Crystal record: TaNb2SiGe (Pmc21)

This crystal was derived from TaNb2Si2 (P4/mbm) by making a 4 + 4 superlattice of Si and Ge (100) planes (on the ordered crystal's own axes).

How was it computed?
VASP relaxed the cell in r2SCAN, with PBE PAW potentials (Si, Ge_d, Nb_sv, Ta_pv), a 500 eV cutoff, Gaussian smearing of 0.1 eV. A copy was also relaxed with the machine-learned potential PET-MAD-S 1.6.

Computing times, on virtual CPUs of a shared Intel Xeon server
Method | k-points | One run
r2SCAN (VASP) | 9×5×2 | 2.5 min on 16 CPUs
PET-MAD-S 1.6 | n/a | under 1 s on 1 CPU
One run is the wall time to compute the 20-atom cell from scratch, at fixed geometry with those k-points, plus any analysis of its bands, orbitals and charges, which differs between methods.

The density of states is a broadened average over interpolated bands, and can be 20% or more from the value at the Fermi level itself. The k-mesh alone can make changes of about 3% in the density of states, so its trend here is hardly resolved.

What does the calculation predict?
Method | Formation energy (eV/atom) | Volume per atom (Å³) | Bulk modulus (GPa) | Density of states within 0.4 eV of E_F (states/eV per atom)
r2SCAN | −0.577 | 16.18 | n/a | 0.51
PET-MAD-S 1.6 | −0.583 | 16.16 | 171 | n/a

It has no band gap in r2SCAN, and the states at the Fermi level are mainly Nb d and Ta d.

What is known of its stability?
At 0 K, PET-MAD-S 1.6 finds no imaginary vibration in a supercell of 80 atoms.

Where are the atoms?
The crystal is orthorhombic (Pmc21). Its primitive cell in POSCAR format:
TaNb2SiGe
1.0
0 -3.5239 0
-6.7744 0 0
0 0 -13.5515
Ge Si Nb Ta
4 4 8 4
Direct
0 0.8681 0.8186
0 0.1306 0.685
0 0.3681 0.4314
0 0.6306 0.565
0 0.8721 0.3112
0 0.1293 0.1851
0 0.3721 0.9388
0 0.6293 0.0649
0.5 0.6622 0.9191
0.5 0.6786 0.4099
0.5 0.3275 0.5837
0.5 0.3312 0.0867
0.5 0.1786 0.8401
0.5 0.1622 0.3309
0.5 0.8275 0.6663
0.5 0.8312 0.1633
0 0.0022 0.0019
0 0.9983 0.4976
0 0.4983 0.7524
0 0.5022 0.2481